Relaxed structures: YScRuAg

Films of YScRuAg with (110) faces were cut to different thicknesses. Each has the bulk's composition, and bare surfaces. Indices refer to the conventional cell of the ordered crystal (P4mm). The in-plane lattice was held at the bulk's, and all atoms relaxed.

The (110) surface of YScRuAg (P4mm), 4.7 Å film, relaxed in r2SCAN:
8
Lattice="7.1489 0 0 0 4.718 0 0 0 15.3324" pbc="T T F"
Y 0.024 2.359 6.365
Sc 3.111 2.359 6.535
Ru 1.69 0 6.721
Ag 5.053 0 6.753
Ru 1.69 2.359 8.611
Ag 5.053 2.359 8.579
Sc 3.111 0 8.797
Y 0.024 0 8.967

The (110) surface of YScRuAg (P4mm), 4.7 Å film, relaxed in PBEsol:
8
Lattice="7.0848 0 0 0 4.6642 0 0 0 15.3324" pbc="T T F"
Y 0.016 2.332 6.371
Sc 3.092 2.332 6.531
Ru 1.669 0 6.74
Ag 5.012 0 6.772
Ru 1.669 2.332 8.592
Ag 5.012 2.332 8.561
Sc 3.092 0 8.801
Y 0.016 0 8.962

The (110) surface of YScRuAg (P4mm), 7.0 Å film, relaxed in r2SCAN:
12
Lattice="7.1489 0 0 0 4.718 0 0 0 17.6648" pbc="T T F"
Y 0.032 2.359 6.288
Ag 4.978 0 6.619
Sc 3.16 2.359 6.616
Ru 1.745 0 6.665
Sc 3.117 0 8.832
Y 7.108 0 8.832
Ru 1.632 2.359 8.832
Ag 5.096 2.359 8.832
Ru 1.745 0 10.999
Ag 4.978 0 11.046
Sc 3.16 2.359 11.048
Y 0.032 2.359 11.377

The (110) surface of YScRuAg (P4mm), 7.0 Å film, relaxed in PBEsol:
12
Lattice="7.0848 0 0 0 4.6642 0 0 0 17.6648" pbc="T T F"
Y 0.024 2.332 6.314
Ag 4.941 0 6.646
Sc 3.134 2.332 6.627
Ru 1.722 0 6.69
Sc 3.102 0 8.832
Y 7.042 0 8.832
Ru 1.619 2.332 8.832
Ag 5.049 2.332 8.832
Ru 1.722 0 10.975
Ag 4.941 0 11.019
Sc 3.134 2.332 11.038
Y 0.024 2.332 11.35

The (110) surface of YScRuAg (P4mm), 9.3 Å film, relaxed in r2SCAN:
16
Lattice="7.1489 0 0 0 4.718 0 0 0 19.9972" pbc="T T F"
Y 0.05 2.359 6.268
Ag 4.955 0 6.605
Sc 3.167 2.359 6.59
Ru 1.776 0 6.689
Y 7.101 0 8.776
Ru 1.663 2.359 8.802
Ag 5.052 2.359 8.762
Sc 3.142 0 8.874
Sc 3.142 2.359 11.124
Ru 1.663 0 11.195
Ag 5.052 0 11.235
Y 7.101 2.359 11.221
Ru 1.776 2.359 13.308
Sc 3.167 0 13.407
Ag 4.955 2.359 13.393
Y 0.05 0 13.729

The (110) surface of YScRuAg (P4mm), 9.3 Å film, relaxed in PBEsol:
16
Lattice="7.0848 0 0 0 4.6642 0 0 0 19.9972" pbc="T T F"
Y 0.038 2.332 6.311
Ag 4.919 0 6.649
Sc 3.138 2.332 6.604
Ru 1.746 0 6.729
Y 7.035 0 8.798
Ru 1.653 2.332 8.809
Ag 5.007 2.332 8.759
Sc 3.128 0 8.886
Sc 3.128 2.332 11.112
Ru 1.653 0 11.188
Ag 5.007 0 11.238
Y 7.035 2.332 11.2
Ru 1.746 2.332 13.268
Ag 4.919 2.332 13.349
Sc 3.138 0 13.393
Y 0.038 0 13.687

The (110) surface of YScRuAg (P4mm), 11.7 Å film, relaxed in r2SCAN:
20
Lattice="7.1489 0 0 0 4.718 0 0 0 22.3296" pbc="T T F"
Y 0.035 2.359 6.268
Ag 4.955 0 6.6
Sc 3.164 2.359 6.578
Ru 1.766 0 6.676
Y 7.108 0 8.759
Ru 1.692 2.359 8.817
Ag 5.037 2.359 8.76
Sc 3.156 0 8.859
Ru 1.703 0 11.165
Ag 5.015 0 11.165
Sc 3.18 2.359 11.165
Y 7.117 2.359 11.165
Sc 3.156 0 13.471
Ru 1.692 2.359 13.512
Y 7.108 0 13.571
Ag 5.037 2.359 13.569
Ru 1.766 0 15.654
Ag 4.955 0 15.73
Sc 3.164 2.359 15.751
Y 0.035 2.359 16.062

The (110) surface of YScRuAg (P4mm), 11.7 Å film, relaxed in PBEsol:
20
Lattice="7.0848 0 0 0 4.6642 0 0 0 22.3296" pbc="T T F"
Y 0.023 2.332 6.323
Sc 3.135 2.332 6.61
Ru 1.734 0 6.73
Ag 4.918 0 6.654
Y 7.04 0 8.792
Ru 1.679 2.332 8.837
Ag 4.993 2.332 8.777
Sc 3.14 0 8.881
Ru 1.692 0 11.165
Ag 4.974 0 11.165
Sc 3.163 2.332 11.165
Y 7.053 2.332 11.165
Sc 3.14 0 13.448
Y 7.04 0 13.538
Ru 1.679 2.332 13.492
Ag 4.993 2.332 13.552
Ru 1.734 0 15.599
Ag 4.918 0 15.675
Sc 3.135 2.332 15.72
Y 0.023 2.332 16.007
